Relaxed structures: TiTaC

Films of TiTaC with (11-20) faces were cut to different thicknesses. Each has the bulk's composition, and bare surfaces. The in-plane lattice was held at the bulk's, and all atoms relaxed.

The (11-20) surface of TiTaC (R3m), 4.6 Å film, relaxed in PBEsol (GPAW):
9
Lattice="5.146 -0.0004 0 -1.8505 5.015 0 0 0 16.0851" pbc="T T F"
C 2.628 0.046 6.536
Ti 2.299 3.754 6.482
Ta 0.888 1.145 6.695
Ti 3.428 1.283 8.043
C 1.728 2.571 8.043
Ta -0.105 3.807 8.043
Ta 0.888 1.145 9.39
C 2.628 0.046 9.549
Ti 2.299 3.754 9.603

The (11-20) surface of TiTaC (R3m), 6.2 Å film, relaxed in PBEsol (GPAW):
12
Lattice="5.146 -0.0004 0 -1.8505 5.015 0 0 0 17.6276" pbc="T T F"
C 2.636 0.087 6.508
Ti 2.341 3.8 6.506
Ta 0.793 1.05 6.764
C 1.712 2.524 7.998
Ta -0.047 3.794 8.023
Ti 3.376 1.281 8.074
C 2.637 0.017 9.629
Ta 0.878 1.286 9.604
Ti 2.451 3.788 9.554
Ta -0.132 3.558 10.863
Ti 3.266 1.292 11.122
C 1.711 2.595 11.12

The (11-20) surface of TiTaC (R3m), 7.7 Å film, relaxed in PBEsol (GPAW):
15
Lattice="5.146 -0.0004 0 -1.8505 5.015 0 0 0 19.1701" pbc="T T F"
C 2.622 0.066 6.516
Ti 2.334 3.79 6.509
Ta 0.806 1.054 6.728
Ti 3.384 1.283 8.037
C 1.69 2.532 7.999
Ta -0.087 3.8 8.019
C 2.666 0.021 9.585
Ta 0.905 1.274 9.585
Ti 2.42 3.742 9.585
Ti 3.384 1.283 11.133
C 1.69 2.532 11.171
Ta -0.087 3.8 11.151
Ta 0.806 1.054 12.442
C 2.622 0.066 12.654
Ti 2.334 3.79 12.661
